Relaxed structures: Sr5Ca2

Films of Sr5Ca2 were cut with (001) or (100) faces. Each has the bulk's composition, and bare surfaces. Indices refer to the conventional cell of the ordered crystal (C2/c). On the hexagonal axes of the simpler crystal in which Ca and Sr aren't told apart, (001) is of the type {11-23} and (100) is of the type {11-24}. The in-plane lattice was held at the bulk's, and all atoms relaxed.

Sr5Ca2 (C2/c), relaxed in r2SCAN (VASP):
{"group": "C2/c", "cell": {"a": 18.762, "b": 7.221, "c": 10.934, "beta": 92.65}, "sites": [["Ca", "8f", 0.0695, 0.3315, 0.6082], ["Sr", "4e", 0, 0.1749, 0.25], ["Sr", "8f", 0.138, 0.1716, 0.9634], ["Sr", "8f", 0.2148, 0.335, 0.3233]]}

The (001) surface of Sr5Ca2 (C2/c), 10.6 Å film, relaxed in r2SCAN (VASP):
14
Lattice="7.2206 0 0 -3.6103 9.3813 0 0 0 22.8439" pbc="T T F"
Sr 1.252 2.623 6.451
Ca -1.316 8.064 7.36
Sr 4.781 4.159 8.003
Sr 5.905 0.092 8.639
Sr 1.189 5.544 9.53
Ca 2.347 1.51 10.195
Sr -2.357 7.072 11.081
Sr 5.968 2.854 11.762
Ca 1.264 8.416 12.649
Sr 2.421 4.381 13.314
Sr 1.315 0.452 14.205
Sr -1.17 5.766 14.84
Ca 4.926 1.861 15.484
Sr 2.358 7.302 16.393

The (100) surface of Sr5Ca2 (C2/c), 9.1 Å film, relaxed in r2SCAN (VASP):
14
Lattice="7.2206 0 0 0 10.9342 0 0 0 20.8246" pbc="T T F"
Sr 1.012 1.735 6.438
Sr 6.209 7.203 6.438
Sr 4.715 0.07 7.913
Sr 2.506 5.537 7.913
Ca 6.036 3.907 9.135
Ca 1.184 9.374 9.135
Sr 2.26 2.266 10.412
Sr 4.961 7.733 10.412
Ca 6.036 0.626 11.689
Ca 1.184 6.093 11.689
Sr 4.715 4.463 12.911
Sr 2.506 9.93 12.911
Sr 1.012 2.797 14.386
Sr 6.209 8.264 14.386

The (100) surface of Sr5Ca2 (C2/c), 9.1 Å film, relaxed in PBEsol (Quantum ESPRESSO):
14
Lattice="7.0646 0 0 0 10.6253 0 0 0 20.8246" pbc="T T F"
Sr 0.994 1.678 6.517
Sr 6.07 6.99 6.517
Sr 4.609 0.065 7.975
Sr 2.456 5.377 7.975
Ca 5.914 3.793 9.168
Ca 1.15 9.106 9.168
Sr 2.212 2.202 10.412
Sr 4.852 7.515 10.412
Ca 5.914 0.611 11.657
Ca 1.15 5.924 11.657
Sr 4.609 4.34 12.85
Sr 2.456 9.653 12.85
Sr 0.994 2.727 14.308
Sr 6.07 8.039 14.308
